Magnetic moments of La3Cr5SiO14 (P3)

The starting structure is that of La3Ga5SiO14 (P3), with Ga replaced by Cr.

VASP relaxed the atoms and the lattice in PBE+U, with PBE PAW potentials (O, Si, Cr_pv, La), a 520 eV cutoff, Gaussian smearing of 0.05 eV, U = 3.7 eV on Cr d and 3×3×4 k-points along the computed cell's own vectors. r2SCAN was run once at that geometry, with no U, from the same starting spins. Its potential for Cr has the 3p shell in the core. The spins are collinear and spin–orbit coupling is left out, so no moment has an orbital part. An atom's moment is the part within a sphere round it, so the atoms' moments needn't add up to the cell's. In a test, such moments on V to Ni lay typically 0.2 to 0.4 μB from measured ordered moments. In a test, a search of spin orders like the one below ended with antiparallel spins for three in four known antiferromagnets, and with parallel ones for seven in eight ferromagnets.

Computing times, on virtual CPUs of a shared Intel Xeon server
Method | k-points | Work | Runs | Total CPU time
PBE+U (VASP) | 3×3×4 | 1 cell of 23 atoms, relaxed | 6 | 2.7 h
r2SCAN (VASP) | 3×3×4 | 1 cell of 23 atoms, fixed geometry | 1 | 65 min
A total includes any relaxation, mostly from another method's geometry, and further runs for band edges, spin states, other properties or references, whose cells and meshes can differ.

A machine-learned potential finds that the relaxed structure, once disturbed, distorts and gains about 100 meV per atom or more. The PBE+U formation energy is against the pure elements, each relaxed by the same method but with no U on Cr. It includes the fitted corrections of Wang et al. (2021) that the Materials Project uses: −0.687 eV for each O and −1.999 eV for each Cr. In a test on known compounds, such values lay typically 0.05 eV per atom from measured enthalpies, and over 0.18 in one case of ten. It doesn't show whether the crystal is stable against other compounds.

The crystal is trigonal, P3 (No. 143), with a = 8.115 Å, c = 5.351 Å. These and the sites are of the conventional cell, and the computed one has 23 atoms.

Element | Site | Position | Spin moment in PBE+U (μB) | Spin moment in r2SCAN (μB)
O | 1a | 0, 0, 0.2232 | 0.00 | 0.00
O | 1b | 1/3, 2/3, 0.8279 | −0.01 | 0.02
O | 3d | 0.1286, 0.6575, 0.2909 | −0.03 | −0.01
O | 3d | 0.1986, 0.1732, 0.6599 | −0.01 | 0.00
O | 3d | 0.5279, 0.0984, 0.7890 | 0.01 | 0.04
O | 3d | 0.4598, 0.1644, 0.2620 | −0.04 | −0.01
Si | 1a | 0, 0, 0.5305 | 0.00 | 0.01
Cr | 3d | 0.6525, 0.1025, 0.4836 | 2.90 | 2.83
Cr | 1c | 2/3, 1/3, 0.0098 | 2.96 | 2.89
Cr | 1b | 1/3, 2/3, 0.4759 | 2.88 | 2.80
La | 3d | 0.0939, 0.3402, 0.9922 | 0.03 | 0.04

Property | Method and value
Net spin moment of the 23-atom cell | PBE+U gives 15.00 μB, r2SCAN gives 15.00 μB
Formation energy | PBE+U gives −2.854 eV/atom
Volume | PBE+U gives 13.27 Å³ per atom

In PBE+U the state given has parallel spins, and a gap at the computed k-points. Its spins started with sizes of 4 μB on Cr. The crystal was first relaxed from a start with parallel spins, and two other patterns of signs were then tried at that geometry. The first state is the one given. The nearest other had antiparallel spins that don't cancel, with a net moment of 3.00 μB for this cell, and lay 23 meV per atom of Cr above it. An order that wasn't tried may lie lower. The relaxation kept the symmetry of the atoms and their starting spins. Any distortions of under 0.02 Å were then averaged out.